Relaxed structures: Rb2WF4Cl2

In Rb2WF4Cl2, one Cl atom in 8 was replaced by Se or I. All runs used one cell of 36 atoms, in which the atoms and the lattice relaxed.

Rb2WF4Cl2 (C2/m), relaxed in optPBE-vdW (VASP):
{"group": "C2/m", "cell": {"a": 11.92, "b": 6.325, "c": 5.156, "beta": 92.98}, "sites": [["Cl", "4i", 0.1815, 0, 0.8066], ["F", "8j", 0.0567, 0.2276, 0.2353], ["Rb", "4i", 0.1424, 0.5, 0.6743], ["W", "2a", 0, 0, 0]]}

Rb2WF4Cl2 (C2/m), relaxed in HSE06 (our DFT code):
{"group": "C2/m", "cell": {"a": 12.586, "b": 6.311, "c": 5.168, "beta": 92.94}, "sites": [["Cl", "4i", 0.1779, 0, 0.8425], ["F", "8j", 0.0413, 0.2333, 0.2272], ["Rb", "4i", 0.1408, 0.5, 0.6455], ["W", "2a", 0, 0, 0]]}

Se substituting for Cl in Rb2WF4Cl2 (C2/m), 1 in 8, relaxed in r2SCAN (our DFT code):
36
Lattice="-0.2802 6.2616 5.1112 -0.2802 -6.2616 5.1112 12.2573 0 0.1314" pbc="T T T"
W 12.218 0 0.15
Cl 9.973 0 1.023
Rb 4.404 0 1.719
Rb 1.513 -3.192 3.313
Rb 1.513 3.192 3.313
Rb 7.664 0 3.501
F 5.344 -4.605 4.018
F 5.344 -1.726 3.959
F 11.438 -1.394 4.02
F 11.438 1.394 4.02
F 5.344 1.726 3.959
F 5.344 4.605 4.018
Se 2.039 0 4.239
Cl 8.108 -3.142 4.305
Cl 8.108 3.142 4.305
W -0.163 0 5.046
W 5.86 -3.129 5.185
W 5.86 3.129 5.185
Cl 3.616 -3.108 6.027
Cl 3.616 3.108 6.027
Cl 9.702 0 6.093
F 0.184 -4.795 6.3
F 0.157 -1.386 6.348
F 0.157 1.386 6.348
F 0.184 4.795 6.3
F 6.413 -4.526 6.415
F 6.393 -1.679 6.377
F 6.393 1.679 6.377
F 6.413 4.526 6.415
Rb 10.108 -3.107 6.968
Rb 4.114 0 6.997
Rb 10.108 3.107 6.968
Rb 7.434 0 8.534
F 11.134 -1.431 9.16
F 11.134 1.431 9.16
Cl 1.658 0 9.387

Se substituting for Cl in Rb2WF4Cl2 (C2/m), 1 in 8, relaxed in PBEsol (our DFT code):
36
Lattice="-0.2802 6.1517 5.1964 -0.2802 -6.1517 5.1964 12.2173 0 0.1316" pbc="T T T"
W 12.185 0 0.146
Cl 9.945 0 0.98
F 0.461 -1.415 1.245
F 0.461 1.415 1.245
Rb 4.339 0 1.824
Rb 1.528 -3.125 3.336
Rb 1.528 3.125 3.336
Rb 7.673 0 3.514
F 5.346 -4.499 4.041
F 5.344 -1.687 4.019
F 5.344 1.687 4.019
F 5.346 4.499 4.041
F 11.401 -1.385 4.09
F 11.401 1.385 4.09
Cl 8.09 -3.092 4.431
Se 2.044 0 4.379
Cl 8.09 3.092 4.431
W -0.178 0 5.142
W 5.843 -3.079 5.269
W 5.843 3.079 5.269
Cl 3.601 -3.053 6.062
Cl 9.652 0 6.147
Cl 3.601 3.053 6.062
F 6.374 -4.467 6.52
F 6.357 -1.678 6.512
F 0.126 -1.385 6.452
F 0.126 1.385 6.452
F 6.357 1.678 6.512
F 6.374 4.467 6.52
Rb 10.052 -3.057 7.111
Rb 4.075 0 7.119
Rb 10.052 3.057 7.111
Rb 7.435 0 8.652
F 11.116 -1.395 9.287
F 11.116 1.395 9.287
Cl 1.657 0 9.592

Se substituting for Cl in Rb2WF4Cl2 (C2/m), 1 in 8, relaxed in optPBE-vdW (VASP):
36
Lattice="-0.2966 6.3301 5.1796 -0.2966 -6.3301 5.1796 12.0258 0 0.0813" pbc="T T T"
W 11.985 0 0.099
Cl 9.766 0 1.082
F 0.544 -1.457 1.217
F 0.544 1.457 1.217
Rb 4.303 0 1.638
Rb 1.479 -3.233 3.42
Rb 1.479 3.233 3.42
Rb 7.53 0 3.572
F 5.151 -4.64 4.041
F 5.138 -1.756 3.976
F 11.137 -1.424 4.041
F 11.137 1.424 4.041
F 5.138 1.756 3.976
F 5.151 4.64 4.041
Se 2.013 0 4.212
Cl 7.955 -3.172 4.255
Cl 7.955 3.172 4.255
W -0.165 0 5.111
W 5.724 -3.159 5.227
W 5.724 3.159 5.227
Cl 3.486 -3.137 6.157
Cl 9.483 0 6.199
Cl 3.486 3.137 6.157
F 6.309 -1.709 6.44
F 0.209 -1.421 6.424
F 0.209 1.421 6.424
F 6.309 1.709 6.44
F 6.342 -4.563 6.475
F 6.342 4.563 6.475
Rb 9.871 -3.143 6.951
Rb 3.978 0 7.033
Rb 9.871 3.143 6.951
Rb 7.312 0 8.685
F 10.791 -1.426 9.224
F 10.791 1.426 9.224
Cl 1.606 0 9.418

Se substituting for Cl in Rb2WF4Cl2 (C2/m), 1 in 8, relaxed in HSE06 (our DFT code):
36
Lattice="-0.2191 6.3628 5.2271 -0.2191 -6.3628 5.2271 12.6273 0 0.3013" pbc="T T T"
Cl 10.228 0 1.124
Rb 4.535 0 1.394
Rb 1.602 -3.229 3.348
Rb 1.602 3.229 3.348
F 5.618 -1.998 4.042
F 5.618 1.998 4.042
Rb 7.88 0 4.172
F 11.835 -4.89 4.329
F 12.008 -1.403 4.35
F 12.008 1.403 4.35
F 11.835 4.89 4.329
F 5.58 -4.832 4.353
Se 2.223 0 4.425
F 5.58 4.832 4.353
Cl 8.384 -3.229 4.547
Cl 8.384 3.229 4.547
W 0.011 0 5.19
W 6.11 -3.185 5.391
W 6.11 3.185 5.391
Cl 3.837 -3.138 6.215
Cl 3.837 3.138 6.215
F 0.107 -4.882 6.375
F 6.649 -1.546 6.44
Cl 10.234 0 6.396
F 6.649 1.546 6.44
F 0.107 4.882 6.375
F 0.271 -1.416 6.457
F 0.271 1.416 6.457
F 6.628 -4.371 6.735
F 6.628 4.371 6.735
Rb 10.485 -3.163 7.29
Rb 4.368 0 7.331
Rb 10.485 3.163 7.29
Rb 7.711 0 8.722
Cl 1.706 0 9.591
W 12.059 0 10.739

I substituting for Cl in Rb2WF4Cl2 (C2/m), 1 in 8, relaxed in r2SCAN (our DFT code):
36
Lattice="-0.2409 6.3349 5.0962 -0.2409 -6.3349 5.0962 12.4153 0 0.2337" pbc="T T T"
W 12.29 0 0.247
Cl 10.051 0 1.15
Rb 4.598 0 1.334
Rb 1.457 -3.291 3.293
Rb 1.457 3.291 3.293
Rb 7.719 0 3.759
F 5.492 -1.908 3.939
F 5.492 1.908 3.939
F 11.623 -1.466 4.116
I 2.313 0 4.135
F 11.623 1.466 4.116
F 5.483 -4.777 4.208
F 5.483 4.777 4.208
Cl 8.264 -3.185 4.358
Cl 8.264 3.185 4.358
W 6.021 -3.153 5.255
W 12.142 0 5.287
W 6.021 3.153 5.255
Cl 3.772 -3.134 6.12
Cl 3.772 3.134 6.12
Cl 9.894 0 6.163
F 0.158 -4.859 6.254
F 6.583 -1.569 6.333
F 0.195 -1.448 6.274
F 0.195 1.448 6.274
F 6.583 1.569 6.333
F 0.158 4.859 6.254
F 6.59 -4.41 6.558
F 6.59 4.41 6.558
Rb 10.294 -3.156 7.017
Rb 10.294 3.156 7.017
Rb 4.316 0 7.152
Rb 7.614 0 8.554
F 11.264 -1.421 9.221
F 11.264 1.421 9.221
Cl 1.648 0 9.326

I substituting for Cl in Rb2WF4Cl2 (C2/m), 1 in 8, relaxed in PBEsol (our DFT code):
36
Lattice="-0.2541 6.1782 5.2096 -0.2541 -6.1782 5.2096 12.3794 0 0.205" pbc="T T T"
W 12.311 0 0.211
Cl 10.069 0 1.042
F 0.43 -1.423 1.227
F 0.43 1.423 1.227
Rb 4.536 0 1.597
Rb 1.476 -3.21 3.273
Rb 1.476 3.21 3.273
Rb 7.769 0 3.567
F 5.489 -1.725 4.072
F 11.515 -1.412 4.133
F 11.515 1.412 4.133
F 5.489 1.725 4.072
F 5.498 -4.562 4.189
F 5.498 4.562 4.189
I 2.225 0 4.358
Cl 8.235 -3.088 4.498
Cl 8.235 3.088 4.498
W 5.999 -3.071 5.353
W 12.014 0 5.371
W 5.999 3.071 5.353
Cl 3.753 -3.057 6.165
Cl 9.757 0 6.19
Cl 3.753 3.057 6.165
F 0.082 -1.406 6.439
F 0.082 1.406 6.439
F 6.547 -4.429 6.629
F 6.521 -1.648 6.578
F 6.521 1.648 6.578
F 6.547 4.429 6.629
Rb 10.204 -3.091 7.185
Rb 10.204 3.091 7.185
Rb 4.272 0 7.293
Rb 7.617 0 8.763
F 11.283 -1.388 9.371
F 11.283 1.388 9.371
Cl 1.687 0 9.617

I substituting for Cl in Rb2WF4Cl2 (C2/m), 1 in 8, relaxed in optPBE-vdW (VASP):
36
Lattice="-0.2811 6.3617 5.1836 -0.2811 -6.3617 5.1836 12.183 0 0.1287" pbc="T T T"
W 12.099 0 0.141
Cl 9.877 0 1.125
Rb 4.495 0 1.432
Rb 1.439 -3.301 3.403
Rb 1.439 3.301 3.403
Rb 7.61 0 3.598
F 5.284 -1.803 3.984
F 5.284 1.803 3.984
F 5.301 -4.703 4.144
F 11.256 -1.45 4.064
F 11.256 1.45 4.064
F 5.301 4.703 4.144
I 2.215 0 4.169
Cl 8.089 -3.18 4.309
Cl 8.089 3.18 4.309
W 5.859 -3.156 5.276
W 11.833 0 5.282
W 5.859 3.156 5.276
Cl 3.609 -3.151 6.203
Cl 9.578 0 6.221
Cl 3.609 3.151 6.203
F 0.216 -4.889 6.378
F 0.175 -1.44 6.411
F 0.175 1.44 6.411
F 0.216 4.889 6.378
F 6.438 -1.677 6.469
F 6.438 1.677 6.469
F 6.484 -4.525 6.554
F 6.484 4.525 6.554
Rb 10.009 -3.175 7.004
Rb 10.009 3.175 7.004
Rb 4.122 0 7.176
Rb 7.473 0 8.74
F 10.925 -1.414 9.26
F 10.925 1.414 9.26
Cl 1.611 0 9.434

I substituting for Cl in Rb2WF4Cl2 (C2/m), 1 in 8, relaxed in HSE06 (our DFT code):
36
Lattice="-0.1876 6.3632 5.2513 -0.1876 -6.3632 5.2513 12.8947 0 0.3933" pbc="T T T"
Cl 10.479 0 1.154
Rb 4.667 0 1.313
Rb 1.539 -3.285 3.198
Rb 1.539 3.285 3.198
F 5.835 -2.016 4.187
Rb 8.002 0 4.195
F 5.835 2.016 4.187
F 12.256 -1.476 4.417
I 2.437 0 4.404
F 12.256 1.476 4.417
F 5.805 -4.836 4.488
F 5.805 4.836 4.488
Cl 8.603 -3.227 4.674
Cl 8.603 3.227 4.674
W 6.333 -3.19 5.541
W 6.333 3.19 5.541
W 12.682 0 5.595
F 0.122 -4.879 6.356
Cl 4.074 -3.138 6.392
F 0.169 -1.472 6.406
Cl 10.396 0 6.394
F 0.169 1.472 6.406
Cl 4.074 3.138 6.392
F 0.122 4.879 6.356
F 6.87 -1.553 6.592
F 6.87 1.553 6.592
F 6.866 -4.379 6.874
F 6.866 4.379 6.874
Rb 10.736 -3.196 7.42
Rb 10.736 3.196 7.42
Rb 4.618 0 7.503
Rb 7.963 0 8.861
F 11.932 -1.464 9.648
Cl 1.779 0 9.629
F 11.932 1.464 9.648
W 12.379 0 10.84
